Relaxed structures: NbSe2

The amount of Ni in NbSe2 was varied, by putting it in place of one Nb atom in cells of 27 and 12 atoms. In each cell the atoms and the lattice relaxed.

Ni substituting for Nb in NbSe2 (P-3m1), 11.1% Ni, relaxed in r2SCAN+rVV10:
{"group": "R-3m", "cell": {"a": 10.516, "c": 18.516}, "sites": [["Nb", "6c", 0, 0, 0.3304], ["Nb", "18f", 0, 0.3493, 0], ["Ni", "3a", 0, 0, 0], ["Se", "18h", 0.1072, 0.2145, 0.9236], ["Se", "18h", 0.1094, 0.2187, 0.2392], ["Se", "18h", 0.1097, 0.2195, 0.5794]]}

Ni substituting for Nb in NbSe2 (P-3m1), 11.1% Ni, relaxed in rVV10:
{"group": "R-3m", "cell": {"a": 10.635, "c": 18.612}, "sites": [["Nb", "6c", 0, 0, 0.3307], ["Nb", "18f", 0, 0.3503, 0], ["Ni", "3a", 0, 0, 0], ["Se", "18h", 0.108, 0.216, 0.9223], ["Se", "18h", 0.1092, 0.2184, 0.2376], ["Se", "18h", 0.11, 0.2199, 0.5781]]}

Ni substituting for Nb in NbSe2 (P-3m1), 25% Ni, relaxed in r2SCAN+rVV10:
12
Lattice="0.0027 0.0016 6.1396 7.0171 -0.0279 0.0021 3.4844 6.0909 0.0021" pbc="T T T"
Ni 6.888 0.175 0.013
Nb 5.301 2.925 0.013
Nb 7.109 6.027 0.103
Se 5.069 5.157 1.391
Se 7.008 2.035 1.648
Se 8.819 5.037 1.572
Se 3.501 1.985 1.652
Se 5.221 1.003 4.518
Se 7.017 4.015 4.515
Se 1.715 0.936 4.594
Se 3.486 4.243 4.775
Nb 1.714 2.912 6.063

Ni substituting for Nb in NbSe2 (P-3m1), 25% Ni, relaxed in rVV10:
12
Lattice="0.0105 0.0061 6.155 7.1031 -0.0309 0.011 3.5248 6.167 0.011" pbc="T T T"
Ni 6.944 0.225 0.022
Nb 5.376 2.94 0.022
Nb 7.212 6.102 0.123
Se 5.137 5.213 1.419
Se 8.929 5.086 1.621
Se 3.543 2.003 1.689
Se 7.096 2.081 1.709
Se 5.271 1.027 4.491
Se 7.115 4.065 4.51
Se 1.752 0.943 4.578
Se 3.538 4.29 4.781
Nb 1.73 2.937 6.076
